Relaxed structures: ScPb2NbO6

Biaxial strain was applied to ScPb2NbO6 in the (100) plane. Positive strain is tensile. Indices refer to the conventional cell of the ordered crystal (Amm2). The atoms and the rest of the lattice relaxed, so that the only stress is the imposed one.

ScPb2NbO6 (Amm2), -1.5% biaxial strain in the (100) plane, relaxed in PBE (VASP):
{"group": "Amm2", "cell": {"a": 8.194, "b": 5.801, "c": 5.933}, "sites": [["Nb", "2a", 0, 0, 0.4902], ["O", "4c", 0.2364, 0, 0.557], ["O", "4d", 0, 0.249, 0.2913], ["O", "4e", 0.5, 0.2333, 0.7958], ["Pb", "4c", 0.2761, 0, 0.9606], ["Sc", "2b", 0.5, 0, 0.5142]]}

ScPb2NbO6 (Amm2), -3% biaxial strain in the (100) plane, relaxed in PBE (VASP):
{"group": "Amm2", "cell": {"a": 8.283, "b": 5.713, "c": 5.843}, "sites": [["Nb", "2a", 0, 0, 0.4949], ["O", "4c", 0.2364, 0, 0.5535], ["O", "4d", 0, 0.2482, 0.7905], ["O", "4e", 0.5, 0.2338, 0.7929], ["Pb", "4c", 0.2768, 0, 0.9654], ["Sc", "2b", 0.5, 0, 0.5145]]}

ScPb2NbO6 (Amm2), -4.5% biaxial strain in the (100) plane, relaxed in PBE (VASP):
{"group": "Amm2", "cell": {"a": 8.377, "b": 5.624, "c": 5.752}, "sites": [["Nb", "2a", 0, 0, 0.4999], ["O", "4c", 0.2363, 0, 0.5496], ["O", "4d", 0, 0.2455, 0.7899], ["O", "4e", 0.5, 0.2342, 0.7901], ["Pb", "4c", 0.2775, 0, 0.9704], ["Sc", "2b", 0.5, 0, 0.5143]]}

ScPb2NbO6 (Amm2), -4.5% biaxial strain in the (100) plane, other dimensions held, relaxed in PBE (VASP):
{"group": "Amm2", "cell": {"a": 8.11, "b": 5.624, "c": 5.752}, "sites": [["Nb", "2a", 0, 0, 0.4952], ["O", "4c", 0.2383, 0, 0.5511], ["O", "4d", 0, 0.2454, 0.7852], ["O", "4e", 0.5, 0.2355, 0.7894], ["Pb", "4c", 0.276, 0, 0.9761], ["Sc", "2b", 0.5, 0, 0.515]]}
